Relaxed structures: Cs4AgInH8

In Cs4AgInH8, every Cs atom was replaced by Na, K, Rb or Tl. Each began in the structure of Cs4AgInH8, and the atoms and the lattice relaxed within its symmetry.

Cs4AgInH8 (Cmmm), unstable to distortion according to a learned potential, relaxed in WC (SIESTA):
{"group": "Cmmm", "cell": {"a": 8.562, "b": 8.658, "c": 9.395}, "sites": [["Ag", "2c", 0, 0.5, 0.5], ["Cs", "8m", 0.25, 0.25, 0.247], ["H", "4g", 0.2197, 0, 0], ["H", "4j", 0, 0.3003, 0.5], ["H", "4k", 0, 0, 0.2045], ["H", "4l", 0, 0.5, 0.315], ["In", "2a", 0, 0, 0]]}

Na4AgInH8 (Cmmm), unstable to distortion according to a learned potential, relaxed in WC (SIESTA) (doubtful: it relaxed to a cell whose proportions differ from the given one's by over 8%):
{"group": "Cmmm", "cell": {"a": 6.384, "b": 6.681, "c": 9.28}, "sites": [["Ag", "2c", 0, 0.5, 0.5], ["H", "4g", 0.2203, 0.5, 0], ["H", "4j", 0, 0.2356, 0.5], ["H", "4k", 0, 0, 0.2242], ["H", "4l", 0, 0.5, 0.2971], ["In", "2a", 0, 0, 0], ["Na", "8m", 0.25, 0.25, 0.2817]]}

K4AgInH8 (Cmmm), unstable to distortion according to a learned potential, relaxed in WC (SIESTA):
{"group": "Cmmm", "cell": {"a": 7.697, "b": 7.937, "c": 8.832}, "sites": [["Ag", "2c", 0, 0.5, 0.5], ["H", "4g", 0.2409, 0, 0], ["H", "4j", 0, 0.2824, 0.5], ["H", "4k", 0, 0, 0.2231], ["H", "4l", 0, 0.5, 0.304], ["In", "2a", 0, 0, 0], ["K", "8m", 0.25, 0.25, 0.2479]]}

Rb4AgInH8 (Cmmm), unstable to distortion according to a learned potential, relaxed in WC (SIESTA):
{"group": "Cmmm", "cell": {"a": 8.121, "b": 8.335, "c": 9.092}, "sites": [["Ag", "2c", 0, 0.5, 0.5], ["H", "4g", 0.2299, 0, 0], ["H", "4j", 0, 0.293, 0.5], ["H", "4k", 0, 0, 0.2149], ["H", "4l", 0, 0.5, 0.3095], ["In", "2a", 0, 0, 0], ["Rb", "8m", 0.25, 0.25, 0.2458]]}

Tl4AgInH8 (Cmmm), unstable to distortion according to a learned potential, relaxed in WC (SIESTA):
{"group": "Cmmm", "cell": {"a": 7.035, "b": 7.832, "c": 8.824}, "sites": [["Ag", "2c", 0, 0.5, 0.5], ["H", "4h", 0.2467, 0.5, 0.5], ["H", "4i", 0, 0.2337, 0], ["H", "4k", 0, 0, 0.2228], ["H", "4l", 0, 0.5, 0.305], ["In", "2a", 0, 0, 0], ["Tl", "8m", 0.25, 0.25, 0.2729]]}

Tl4AgInH8 (Cmmm), held on the lattice of Cs4AgInH8, relaxed in PBE (VASP):
{"group": "Cmmm", "cell": {"a": 8.86, "b": 8.917, "c": 9.78}, "sites": [["Ag", "2c", 0, 0.5, 0.5], ["H", "4h", 0.1863, 0.5, 0.5], ["H", "4i", 0, 0.2284, 0], ["H", "4k", 0, 0, 0.1825], ["H", "4l", 0, 0.5, 0.3301], ["In", "2a", 0, 0, 0], ["Tl", "8m", 0.25, 0.25, 0.1882]]}

Tl4AgInH8 (Cmmm), held on the lattice of Cs4AgInH8, relaxed in WC (SIESTA):
{"group": "Cmmm", "cell": {"a": 8.56, "b": 8.659, "c": 9.395}, "sites": [["Ag", "2c", 0, 0.5, 0.5], ["H", "4g", 0.2344, 0, 0], ["H", "4j", 0, 0.3096, 0.5], ["H", "4k", 0, 0, 0.1935], ["H", "4l", 0, 0.5, 0.3232], ["In", "2a", 0, 0, 0], ["Tl", "8m", 0.25, 0.25, 0.1945]]}
